Relaxed structures: Ti5Rh4Pd

In Ti5Rh4Pd, one Ti atom in 20 (site 1 of 3) was replaced by Mg or Sc. All runs used one cell of 40 atoms, in which the atoms and the lattice relaxed.

Ti5Rh4Pd (P4/mmm), relaxed in r2SCAN+D3(BJ):
{"group": "P4/mmm", "cell": {"a": 2.916, "c": 17.222}, "sites": [["Pd", "1d", 0.5, 0.5, 0.5], ["Rh", "2h", 0.5, 0.5, 0.1031], ["Rh", "2h", 0.5, 0.5, 0.2934], ["Ti", "1a", 0, 0, 0], ["Ti", "2g", 0, 0, 0.1976], ["Ti", "2g", 0, 0, 0.3936]]}

Mg substituting for Ti (site 1 of 3) in Ti5Rh4Pd (P4/mmm), 1 in 20, relaxed in r2SCAN:
{"group": "I4/mmm", "cell": {"a": 5.909, "c": 34.121}, "sites": [["Mg", "2a", 0, 0, 0], ["Pd", "8f", 0.25, 0.25, 0.25], ["Rh", "16m", 0.2473, 0.2473, 0.4498], ["Rh", "16m", 0.2491, 0.2491, 0.1466], ["Ti", "2b", 0, 0, 0.5], ["Ti", "4c", 0, 0.5, 0], ["Ti", "4e", 0, 0, 0.0975], ["Ti", "4e", 0, 0, 0.1965], ["Ti", "4e", 0, 0, 0.3035], ["Ti", "4e", 0, 0, 0.4019], ["Ti", "8g", 0, 0.5, 0.0984], ["Ti", "8g", 0, 0.5, 0.1966]]}

Mg substituting for Ti (site 1 of 3) in Ti5Rh4Pd (P4/mmm), 1 in 20, relaxed in PBEsol:
{"group": "I4/mmm", "cell": {"a": 5.845, "c": 34.168}, "sites": [["Mg", "2a", 0, 0, 0], ["Pd", "8f", 0.25, 0.25, 0.25], ["Rh", "16m", 0.2476, 0.2476, 0.45], ["Rh", "16m", 0.2492, 0.2492, 0.1469], ["Ti", "2b", 0, 0, 0.5], ["Ti", "4c", 0, 0.5, 0], ["Ti", "4e", 0, 0, 0.0976], ["Ti", "4e", 0, 0, 0.1965], ["Ti", "4e", 0, 0, 0.3035], ["Ti", "4e", 0, 0, 0.4019], ["Ti", "8g", 0, 0.5, 0.0984], ["Ti", "8g", 0, 0.5, 0.1966]]}

Sc substituting for Ti (site 1 of 3) in Ti5Rh4Pd (P4/mmm), 1 in 20, relaxed in r2SCAN:
{"group": "I4/mmm", "cell": {"a": 5.902, "c": 34.452}, "sites": [["Pd", "8f", 0.25, 0.25, 0.25], ["Rh", "16m", 0.2469, 0.2469, 0.4472], ["Rh", "16m", 0.2496, 0.2496, 0.1471], ["Sc", "2a", 0, 0, 0], ["Ti", "2b", 0, 0, 0.5], ["Ti", "4c", 0, 0.5, 0], ["Ti", "4e", 0, 0, 0.0988], ["Ti", "4e", 0, 0, 0.1968], ["Ti", "4e", 0, 0, 0.3031], ["Ti", "4e", 0, 0, 0.4005], ["Ti", "8g", 0, 0.5, 0.0993], ["Ti", "8g", 0, 0.5, 0.1969]]}

Sc substituting for Ti (site 1 of 3) in Ti5Rh4Pd (P4/mmm), 1 in 20, relaxed in PBEsol:
{"group": "I4/mmm", "cell": {"a": 5.843, "c": 34.402}, "sites": [["Pd", "8f", 0.25, 0.25, 0.25], ["Rh", "16m", 0.247, 0.247, 0.4481], ["Rh", "16m", 0.2495, 0.2495, 0.1472], ["Sc", "2a", 0, 0, 0], ["Ti", "2b", 0, 0, 0.5], ["Ti", "4c", 0, 0.5, 0], ["Ti", "4e", 0, 0, 0.0986], ["Ti", "4e", 0, 0, 0.1968], ["Ti", "4e", 0, 0, 0.3031], ["Ti", "4e", 0, 0, 0.4007], ["Ti", "8g", 0, 0.5, 0.0992], ["Ti", "8g", 0, 0.5, 0.1969]]}

Sc substituting for Ti (site 1 of 3) in Ti5Rh4Pd (P4/mmm), 1 in 20, relaxed in r2SCAN+D3(BJ):
{"group": "I4/mmm", "cell": {"a": 5.865, "c": 34.281}, "sites": [["Pd", "8f", 0.25, 0.25, 0.25], ["Rh", "16m", 0.247, 0.247, 0.4476], ["Rh", "16m", 0.2496, 0.2496, 0.1472], ["Sc", "2a", 0, 0, 0], ["Ti", "2b", 0, 0, 0.5], ["Ti", "4c", 0, 0.5, 0], ["Ti", "4e", 0, 0, 0.0988], ["Ti", "4e", 0, 0, 0.197], ["Ti", "4e", 0, 0, 0.303], ["Ti", "4e", 0, 0, 0.4005], ["Ti", "8g", 0, 0.5, 0.0993], ["Ti", "8g", 0, 0.5, 0.197]]}
